Relaxed structures: Au2Bi

Hydrostatic pressure was applied to Au2Bi. The atoms and the lattice relaxed at each pressure.

Au2Bi (Fd-3m), relaxed in PBEsol (VASP):
{"group": "Fd-3m", "origin": 2, "cell": {"a": 7.942}, "sites": [["Au", "16c", 0, 0, 0], ["Bi", "8b", 0.125, 0.125, 0.625]]}

Au2Bi (Fd-3m), relaxed in LDA (GPAW):
{"group": "Fd-3m", "origin": 2, "cell": {"a": 7.907}, "sites": [["Au", "16c", 0, 0, 0], ["Bi", "8b", 0.125, 0.125, 0.625]]}

Au2Bi (Fd-3m), relaxed in r2SCAN+D3(BJ) (VASP):
{"group": "Fd-3m", "origin": 2, "cell": {"a": 7.979}, "sites": [["Au", "16c", 0, 0, 0], ["Bi", "8b", 0.125, 0.125, 0.625]]}

Au2Bi (Fd-3m), at 2 GPa, relaxed in PBEsol (VASP):
{"group": "Fd-3m", "origin": 2, "cell": {"a": 7.902}, "sites": [["Au", "16c", 0, 0, 0], ["Bi", "8b", 0.125, 0.125, 0.625]]}

Au2Bi (Fd-3m), at 2 GPa, relaxed in LDA (GPAW):
{"group": "Fd-3m", "origin": 2, "cell": {"a": 7.869}, "sites": [["Au", "16c", 0, 0, 0], ["Bi", "8b", 0.125, 0.125, 0.625]]}

Au2Bi (Fd-3m), at 4 GPa, relaxed in PBEsol (VASP):
{"group": "Fd-3m", "origin": 2, "cell": {"a": 7.864}, "sites": [["Au", "16c", 0, 0, 0], ["Bi", "8b", 0.125, 0.125, 0.625]]}

Au2Bi (Fd-3m), at 4 GPa, relaxed in LDA (GPAW):
{"group": "Fd-3m", "origin": 2, "cell": {"a": 7.834}, "sites": [["Au", "16c", 0, 0, 0], ["Bi", "8b", 0.125, 0.125, 0.625]]}

Au2Bi (Fd-3m), at 6 GPa, relaxed in PBEsol (VASP):
{"group": "Fd-3m", "origin": 2, "cell": {"a": 7.828}, "sites": [["Au", "16c", 0, 0, 0], ["Bi", "8b", 0.125, 0.125, 0.625]]}

Au2Bi (Fd-3m), at 6 GPa, relaxed in LDA (GPAW):
{"group": "Fd-3m", "origin": 2, "cell": {"a": 7.801}, "sites": [["Au", "16c", 0, 0, 0], ["Bi", "8b", 0.125, 0.125, 0.625]]}

Au2Bi (Fd-3m), at 6 GPa, relaxed in r2SCAN+D3(BJ) (VASP):
{"group": "Fd-3m", "origin": 2, "cell": {"a": 7.861}, "sites": [["Au", "16c", 0, 0, 0], ["Bi", "8b", 0.125, 0.125, 0.625]]}
